Relaxed structures: Cd4Se3Te

Films of Cd4Se3Te with (11-20) faces were cut to different thicknesses. Each has the bulk's composition, and bare surfaces. Indices refer to the conventional cell of the ordered crystal (R3m). On the cubic axes of the simpler crystal in which Se and Te aren't told apart, (11-20) is of the type {110}. The in-plane lattice was held at the bulk's, and all atoms relaxed.

Cd4Se3Te (R3m), relaxed in HSE06:
{"group": "R3m", "cell": {"a": 4.418, "c": 43.316}, "sites": [["Cd", "3a", 0, 0, 0.2528], ["Cd", "3a", 0, 0, 0.5053], ["Cd", "3a", 0, 0, 0.7577], ["Cd", "3a", 0, 0, 0], ["Se", "3a", 0, 0, 0.1913], ["Se", "3a", 0, 0, 0.4438], ["Se", "3a", 0, 0, 0.9387], ["Te", "3a", 0, 0, 0.6923]]}

The (11-20) surface of Cd4Se3Te (R3m), 4.4 Å film, relaxed in HSE06:
16
Lattice="14.6623 0.0024 0 -1.3323 7.535 0 0 0 15.1869" pbc="T T F"
Te 0.924 1.645 6.071
Se 11.555 3.601 6.346
Se 7.61 5.427 6.36
Se 3.651 7.245 6.365
Cd 3.471 1.665 7.196
Cd 14.005 3.618 7.239
Cd 10.045 5.508 7.274
Cd 6.09 7.335 7.265
Cd 10.711 1.74 7.913
Cd 6.756 3.567 7.922
Cd 13.339 7.386 7.948
Cd 2.805 5.432 7.991
Se 8.276 1.66 8.827
Se 4.317 3.477 8.822
Se 10.889 7.369 8.841
Te 0.258 5.412 9.116

The (11-20) surface of Cd4Se3Te (R3m), 4.4 Å film, relaxed in PBEsol:
16
Lattice="14.5018 -0.0001 0 -1.319 7.4595 0 0 0 15.1869" pbc="T T F"
Te 0.915 1.629 6.07
Se 11.426 3.563 6.33
Se 7.526 5.373 6.345
Se 3.611 7.175 6.349
Cd 3.433 1.649 7.215
Cd 13.848 3.574 7.256
Cd 9.934 5.449 7.289
Cd 6.023 7.26 7.281
Cd 10.594 1.719 7.898
Cd 6.683 3.53 7.906
Cd 13.189 7.303 7.931
Cd 2.774 5.378 7.972
Se 8.186 1.643 8.842
Se 4.271 3.445 8.838
Se 10.767 7.292 8.857
Te 0.256 5.359 9.117

The (11-20) surface of Cd4Se3Te (R3m), 4.4 Å film, relaxed in r2SCAN:
16
Lattice="14.6307 -0.0006 0 -1.331 7.5274 0 0 0 15.1869" pbc="T T F"
Te 0.922 1.645 6.059
Se 11.532 3.603 6.337
Se 7.595 5.425 6.353
Se 3.643 7.238 6.358
Cd 3.459 1.657 7.208
Cd 13.975 3.604 7.255
Cd 10.022 5.499 7.289
Cd 6.074 7.322 7.28
Cd 10.687 1.735 7.898
Cd 6.739 3.558 7.907
Cd 13.309 7.368 7.932
Cd 2.793 5.421 7.979
Se 8.26 1.662 8.834
Se 4.308 3.475 8.829
Se 10.866 7.367 8.85
Te 0.256 5.408 9.128

The (11-20) surface of Cd4Se3Te (R3m), 6.6 Å film, relaxed in HSE06:
24
Lattice="14.6623 0.0024 0 -1.3323 7.535 0 0 0 17.3738" pbc="T T F"
Te 0.848 1.392 6.146
Se 11.405 3.358 6.376
Se 7.521 5.257 6.401
Se 3.606 7.14 6.392
Cd 13.944 3.562 6.812
Cd 3.494 1.7 6.914
Cd 10.04 5.484 6.95
Cd 6.122 7.365 6.941
Cd 0.189 0.293 8.687
Se 8.247 1.628 8.687
Cd 10.891 2.129 8.687
Se 4.297 3.477 8.687
Cd 6.945 4.002 8.687
Te 0.263 5.363 8.687
Cd 3.071 5.898 8.687
Se 10.864 7.287 8.687
Cd 10.04 5.484 10.424
Cd 6.122 7.365 10.433
Cd 3.494 1.7 10.46
Cd 13.944 3.562 10.562
Se 11.405 3.358 10.998
Se 7.521 5.257 10.973
Se 3.606 7.14 10.982
Te 0.848 1.392 11.228

The (11-20) surface of Cd4Se3Te (R3m), 6.6 Å film, relaxed in PBEsol:
24
Lattice="14.5018 -0.0001 0 -1.319 7.4595 0 0 0 17.3738" pbc="T T F"
Te 0.836 1.367 6.155
Se 11.272 3.311 6.375
Se 7.433 5.194 6.4
Se 3.559 7.058 6.391
Cd 13.785 3.506 6.87
Cd 3.449 1.671 6.969
Cd 9.926 5.414 7.006
Cd 6.048 7.277 6.997
Cd 0.198 0.317 8.687
Se 8.164 1.633 8.687
Cd 10.784 2.131 8.687
Se 4.258 3.464 8.687
Cd 6.881 3.986 8.687
Te 0.268 5.329 8.687
Cd 3.047 5.862 8.687
Se 10.754 7.235 8.687
Cd 3.449 1.671 10.405
Cd 9.926 5.414 10.368
Cd 6.048 7.277 10.377
Cd 13.785 3.506 10.504
Se 11.272 3.311 10.999
Se 7.433 5.194 10.973
Se 3.559 7.058 10.983
Te 0.836 1.367 11.218

The (11-20) surface of Cd4Se3Te (R3m), 6.6 Å film, relaxed in r2SCAN:
24
Lattice="14.6307 -0.0006 0 -1.331 7.5274 0 0 0 17.3738" pbc="T T F"
Te 0.843 1.385 6.135
Se 11.374 3.348 6.369
Se 7.502 5.248 6.395
Se 3.596 7.13 6.385
Cd 13.908 3.543 6.835
Cd 3.48 1.689 6.937
Cd 10.016 5.468 6.975
Cd 6.106 7.348 6.966
Cd 0.198 0.312 8.687
Se 8.232 1.637 8.687
Cd 10.873 2.137 8.687
Se 4.291 3.482 8.687
Cd 6.935 4.009 8.687
Te 0.265 5.365 8.687
Cd 3.073 5.902 8.687
Se 10.844 7.29 8.687
Cd 3.48 1.689 10.437
Cd 10.016 5.468 10.399
Cd 6.106 7.348 10.408
Cd 13.908 3.543 10.538
Se 11.374 3.348 11.005
Se 7.502 5.248 10.979
Se 3.596 7.13 10.988
Te 0.843 1.385 11.238

The (11-20) surface of Cd4Se3Te (R3m), 8.7 Å film, relaxed in HSE06:
32
Lattice="14.6623 0.0024 0 -1.3323 7.535 0 0 0 19.5608" pbc="T T F"
Te 0.875 1.434 6
Se 11.403 3.367 6.347
Se 7.519 5.274 6.361
Se 3.625 7.156 6.378
Cd 13.934 3.5 6.898
Cd 3.453 1.646 7.025
Cd 10.003 5.427 7.083
Cd 6.108 7.318 7.11
Cd 0.116 0.169 8.383
Cd 10.857 2.04 8.544
Cd 6.901 3.891 8.504
Cd 3.014 5.783 8.525
Se 8.23 1.578 8.823
Se 4.279 3.42 8.763
Te 0.222 5.307 8.763
Se 10.834 7.238 8.765
Se 7.564 5.346 10.738
Te 0.888 1.539 10.798
Se 11.501 3.47 10.796
Se 3.613 7.187 10.798
Cd 3.68 2.016 11.036
Cd 10.191 5.807 11.017
Cd 7.567 0.124 11.057
Cd -0.55 3.937 11.178
Cd 10.669 1.66 12.477
Cd 6.774 3.551 12.451
Cd 2.787 5.414 12.535
Cd 13.267 7.267 12.663
Se 8.185 1.507 13.2
Se 4.291 3.388 13.183
Se 10.737 7.135 13.214
Te 0.209 5.201 13.561

The (11-20) surface of Cd4Se3Te (R3m), 8.7 Å film, relaxed in PBEsol:
32
Lattice="14.5018 -0.0001 0 -1.319 7.4595 0 0 0 19.5608" pbc="T T F"
Te 0.869 1.423 6.013
Se 11.273 3.323 6.358
Se 7.433 5.218 6.37
Se 3.583 7.079 6.39
Cd 13.775 3.44 6.974
Cd 3.406 1.614 7.091
Cd 9.885 5.351 7.154
Cd 6.033 7.226 7.183
Cd 0.121 0.181 8.378
Cd 6.829 3.861 8.508
Cd 2.981 5.735 8.533
Cd 10.745 2.026 8.552
Se 4.234 3.396 8.786
Te 0.219 5.264 8.793
Se 10.722 7.173 8.789
Se 8.144 1.573 8.852
Se 7.485 5.303 10.709
Te 0.878 1.535 10.768
Se 11.381 3.443 10.772
Se 3.575 7.125 10.775
Cd 3.641 2.005 11.028
Cd 10.086 5.756 11.009
Cd 7.489 0.131 11.053
Cd -0.539 3.911 11.183
Cd 10.544 1.621 12.407
Cd 6.693 3.496 12.377
Cd 2.747 5.343 12.47
Cd 13.115 7.17 12.586
Se 8.092 1.488 13.19
Se 4.242 3.349 13.171
Se 10.613 7.053 13.203
Te 0.21 5.153 13.548

The (11-20) surface of Cd4Se3Te (R3m), 8.7 Å film, relaxed in r2SCAN:
32
Lattice="14.6307 -0.0006 0 -1.331 7.5274 0 0 0 19.5608" pbc="T T F"
Te 0.873 1.434 5.985
Se 11.373 3.358 6.342
Se 7.501 5.269 6.354
Se 3.619 7.149 6.375
Cd 13.897 3.476 6.93
Cd 3.436 1.63 7.055
Cd 9.975 5.406 7.118
Cd 6.092 7.297 7.148
Cd 0.119 0.181 8.372
Cd 10.836 2.042 8.544
Cd 6.888 3.89 8.496
Cd 3.012 5.781 8.523
Se 8.214 1.584 8.839
Se 4.272 3.42 8.77
Te 0.221 5.308 8.771
Se 10.812 7.236 8.774
Se 7.549 5.347 10.722
Te 0.886 1.544 10.79
Se 11.478 3.472 10.787
Se 3.606 7.184 10.791
Cd 3.677 2.018 11.038
Cd 10.171 5.806 11.017
Cd 7.554 0.126 11.064
Cd -0.547 3.944 11.189
Cd 10.641 1.642 12.443
Cd 6.757 3.533 12.413
Cd 2.771 5.394 12.506
Cd 13.231 7.239 12.631
Se 8.167 1.505 13.207
Se 4.285 3.385 13.185
Se 10.707 7.122 13.219
Te 0.208 5.197 13.576

The (11-20) surface of Cd4Se3Te (R3m), 10.9 Å film, relaxed in HSE06:
40
Lattice="14.6623 0.0024 0 -1.3323 7.535 0 0 0 21.7477" pbc="T T F"
Te 0.864 1.365 5.999
Se 11.361 3.305 6.358
Se 7.492 5.22 6.41
Se 3.597 7.119 6.4
Cd 13.908 3.453 6.775
Cd 3.448 1.639 6.982
Cd 9.992 5.396 7.041
Cd 6.09 7.296 7.051
Cd 0.124 0.168 8.441
Cd 10.853 2.042 8.62
Cd 6.911 3.915 8.629
Te 0.229 5.291 8.586
Cd 3.023 5.8 8.609
Se 8.224 1.575 8.74
Se 4.28 3.424 8.709
Se 10.829 7.229 8.701
Cd 7.582 0.111 10.874
Te 0.865 1.473 10.874
Cd 3.663 1.989 10.874
Se 11.442 3.418 10.874
Cd -0.598 3.886 10.874
Se 7.55 5.296 10.874
Cd 10.193 5.799 10.874
Se 3.617 7.157 10.874
Se 8.224 1.575 13.008
Se 4.28 3.424 13.039
Se 10.829 7.229 13.047
Cd 10.853 2.042 13.128
Cd 6.911 3.915 13.119
Cd 3.023 5.8 13.139
Te 0.229 5.291 13.162
Cd 0.124 0.168 13.306
Cd 9.992 5.396 14.706
Cd 6.09 7.296 14.697
Cd 3.448 1.639 14.765
Cd 13.908 3.453 14.973
Se 7.492 5.22 15.338
Se 3.597 7.119 15.348
Se 11.361 3.305 15.389
Te 0.864 1.365 15.749

The (11-20) surface of Cd4Se3Te (R3m), 10.9 Å film, relaxed in PBEsol:
40
Lattice="14.5018 -0.0001 0 -1.319 7.4595 0 0 0 21.7477" pbc="T T F"
Te 0.857 1.344 6.03
Se 11.226 3.259 6.381
Se 7.405 5.157 6.433
Se 3.55 7.038 6.423
Cd 13.747 3.391 6.856
Cd 3.401 1.607 7.061
Cd 9.876 5.323 7.123
Cd 6.013 7.202 7.132
Cd 0.131 0.181 8.46
Cd 10.74 2.031 8.64
Te 0.229 5.246 8.613
Cd 2.992 5.753 8.632
Se 4.237 3.402 8.738
Cd 6.842 3.887 8.651
Se 10.717 7.168 8.73
Se 8.137 1.569 8.768
Cd 7.501 0.112 10.874
Te 0.855 1.461 10.874
Cd 3.622 1.974 10.874
Se 11.315 3.384 10.874
Cd -0.591 3.853 10.874
Se 7.47 5.246 10.874
Cd 10.087 5.745 10.874
Se 3.575 7.09 10.874
Se 8.137 1.569 12.98
Se 4.237 3.402 13.01
Se 10.717 7.168 13.018
Cd 10.74 2.031 13.107
Cd 6.842 3.887 13.097
Te 0.229 5.246 13.135
Cd 2.992 5.753 13.116
Cd 0.131 0.181 13.288
Cd 9.876 5.323 14.624
Cd 6.013 7.202 14.616
Cd 3.401 1.607 14.686
Cd 13.747 3.391 14.891
Se 7.405 5.157 15.315
Se 3.55 7.038 15.324
Se 11.226 3.259 15.367
Te 0.857 1.344 15.718

The (11-20) surface of Cd4Se3Te (R3m), 10.9 Å film, relaxed in r2SCAN:
40
Lattice="14.6307 -0.0006 0 -1.331 7.5274 0 0 0 21.7477" pbc="T T F"
Te 0.862 1.359 5.986
Se 11.328 3.293 6.355
Se 7.473 5.21 6.408
Se 3.587 7.109 6.399
Cd 13.87 3.425 6.802
Cd 3.43 1.624 7.012
Cd 9.965 5.374 7.075
Cd 6.072 7.274 7.084
Cd 0.129 0.178 8.436
Cd 10.833 2.045 8.625
Cd 6.9 3.917 8.633
Te 0.229 5.288 8.585
Cd 3.021 5.799 8.613
Se 8.208 1.58 8.747
Se 4.273 3.425 8.714
Se 10.807 7.228 8.706
Cd 7.569 0.114 10.874
Te 0.863 1.473 10.874
Cd 3.658 1.99 10.874
Se 11.415 3.419 10.874
Cd -0.596 3.889 10.874
Se 7.535 5.295 10.874
Cd 10.175 5.8 10.874
Se 3.61 7.152 10.874
Se 8.208 1.58 13.001
Se 4.273 3.425 13.033
Se 10.807 7.228 13.042
Cd 10.833 2.045 13.123
Cd 6.9 3.917 13.114
Cd 3.021 5.799 13.135
Te 0.229 5.288 13.163
Cd 0.129 0.178 13.312
Cd 3.43 1.624 14.736
Cd 9.965 5.374 14.672
Cd 6.072 7.274 14.664
Cd 13.87 3.425 14.946
Se 7.473 5.21 15.339
Se 3.587 7.109 15.348
Se 11.328 3.293 15.392
Te 0.862 1.359 15.761
